Relaxed structures: Hf2Se3Te

Sheets with different numbers of (100) layers were taken from layered Hf2Se3Te, stacked as in the bulk. Indices refer to the conventional cell of the ordered crystal (Pm). On the hexagonal axes of the simpler crystal in which Se and Te aren't told apart, (100) is of the type {0001}. Each sheet stands free in vacuum, and its atoms and in-plane lattice relaxed.

A sheet of Hf2Se3Te (Pm), 1 layer, relaxed in HSE06+D3 (VASP):
6
Lattice="6.5681 0 0 0 3.7997 0 0 0 16.4264" pbc="T T F"
Se 5.459 1.9 6.546
Se 2.2 0 6.566
Hf 4.404 0 8.063
Hf 1.071 1.9 8.073
Se 0.006 0 9.606
Te 3.281 1.9 9.913

A sheet of Hf2Se3Te (Pm), 1 layer, relaxed in rVV10 (our DFT code):
6
Lattice="6.6616 0 0 0 3.8539 0 0 0 16.4264" pbc="T T F"
Se 2.233 0 6.538
Se 5.536 1.927 6.517
Hf 4.466 0 8.057
Hf 1.087 1.927 8.073
Se 0.006 0 9.635
Te 3.326 1.927 9.946

A sheet of Hf2Se3Te (Pm), 1 layer, relaxed in r2SCAN+D3(BJ) (our DFT code):
6
Lattice="6.6009 0 0 0 3.8188 0 0 0 16.4264" pbc="T T F"
Se 5.485 1.909 6.547
Se 2.213 0 6.568
Hf 4.425 0 8.062
Hf 1.076 1.909 8.072
Se 0.006 0 9.604
Te 3.296 1.909 9.914

A sheet of Hf2Se3Te (Pm), 2 layers, relaxed in HSE06+D3 (VASP):
12
Lattice="6.5625 0 0 0 3.7954 0 0 0 22.84" pbc="T T F"
Se 2.198 0 6.498
Se 5.46 1.898 6.471
Hf 4.402 0 7.991
Hf 1.07 1.898 8.006
Se 0.006 0 9.543
Te 3.282 1.898 9.834
Se 5.492 1.898 13.026
Se 2.23 0 13.054
Hf 4.434 0 14.542
Hf 1.103 1.898 14.561
Se 0.039 0 16.093
Te 3.315 1.898 16.396

A sheet of Hf2Se3Te (Pm), 2 layers, relaxed in rVV10 (our DFT code):
12
Lattice="6.6595 0 0 0 3.8518 0 0 0 22.84" pbc="T T F"
Se 2.228 0 6.533
Se 5.543 1.926 6.501
Hf 4.468 0 8.043
Hf 1.084 1.926 8.07
Se 0.004 0 9.644
Te 3.33 1.926 9.92
Se 5.577 1.926 12.93
Se 2.261 0 12.966
Hf 4.501 0 14.472
Hf 1.12 1.926 14.506
Se 0.037 0 16.064
Te 3.365 1.926 16.366

A sheet of Hf2Se3Te (Pm), 2 layers, relaxed in r2SCAN+D3(BJ) (our DFT code):
12
Lattice="6.5941 0 0 0 3.8144 0 0 0 22.84" pbc="T T F"
Se 5.487 1.907 6.524
Se 2.207 0 6.553
Hf 4.424 0 8.041
Hf 1.074 1.907 8.06
Se 0.005 0 9.601
Te 3.297 1.907 9.882
Se 2.24 0 13.004
Se 5.521 1.907 12.972
Hf 4.457 0 14.486
Hf 1.109 1.907 14.51
Se 0.038 0 16.039
Te 3.332 1.907 16.343
